Crystal record: Sr2IrH5 (I4mm)

The starting structure is a calculated one, made by putting other elements into a structure from the Materials Project or the Crystallography Open Database and relaxing it with the learned potential PET-OMat.

The geometry is from r2SCAN (VASP, 520 eV cutoff) under symmetry constraints. Single-point runs followed with the hybrid HSE06 (Quantum ESPRESSO) and PBEsol+SOC (GPAW). Values from PBEsol (Quantum ESPRESSO) follow a separate relaxation.

Computing times, on virtual CPUs of a shared Intel Xeon server
Method | k-points | One run
r2SCAN (VASP) | 6×6×6 | not given
PBEsol (Quantum ESPRESSO) | 6×6×6 | 2.1 min on 1 CPU
PBEsol+SOC (GPAW) | 6×6×6 | not given
SCAN (GPAW) | 6×6×6 | not given
HSE06 (Quantum ESPRESSO) | 4×4×4 | 8.4 min on 16 CPUs
HSE12s (VASP) | 3×3×3 | not given
RPA@r2SCAN (VASP) | n/a | not given
One run is the wall time to compute the 8-atom cell from scratch, at fixed geometry with those k-points, plus any analysis of its bands, orbitals and charges, which differs between methods. Semilocal runs correct the energies, forces and stresses of HSE12s (VASP) for a coarse k-mesh, and a single run's time leaves them out. The RPA's time for a cell covers about twenty starts of its program, on the primitive cell and several k-meshes, which count as one run.

Property | Method and value
Band gap (eV) | r2SCAN gives 0.80, HSE06 gives 1.17, PBEsol gives 0.58, PBEsol+SOC gives 0.55
Formation energy (eV/atom) | r2SCAN gives −0.705, PBEsol gives −0.653
Volume per atom (Å³) | r2SCAN gives 13.92, PBEsol gives 13.48
Bulk modulus (GPa) | PBEsol gives 46
Harmonic-mean electron mass (m_e) | PBEsol gives 0.587
Harmonic-mean hole mass (m_e) | r2SCAN gives 1.12, PBEsol gives 1.15
Shear modulus (GPa) | PBEsol gives 29
Debye temperature from elasticity (K) | PBEsol gives 313
Highest TO phonon at Γ (cm⁻¹) | PBEsol gives 1945

In r2SCAN the valence edge is mainly Ir d; the conduction edge is mainly Ir d.

At 0 K, r2SCAN finds no imaginary vibration at the zone centre. The RPA's numerical error is about 5 meV per atom in a crystal with a clear gap and 15 in one without, or at times three times that, so it doesn't resolve smaller differences. In RPA@r2SCAN (VASP), at the r2SCAN geometry, this crystal's formation energy from the elements is −0.617 eV/atom.

The crystal is tetragonal (I4mm). Its primitive cell in fractional coordinates:
a, b, c = 5.437, 5.437, 5.437 Å; α, β, γ = 121.3°, 121.3°, 87.76°
H 0.0197 0.0197 0
H 0.4797 0.4797 0.4464
H 0.4797 0.0333 0
H 0.0333 0.0333 0.5536
H 0.0333 0.4797 0
Sr 0.5014 0.0014 0.5
Sr 0.0014 0.5014 0.5
Ir 0.2459 0.2459 0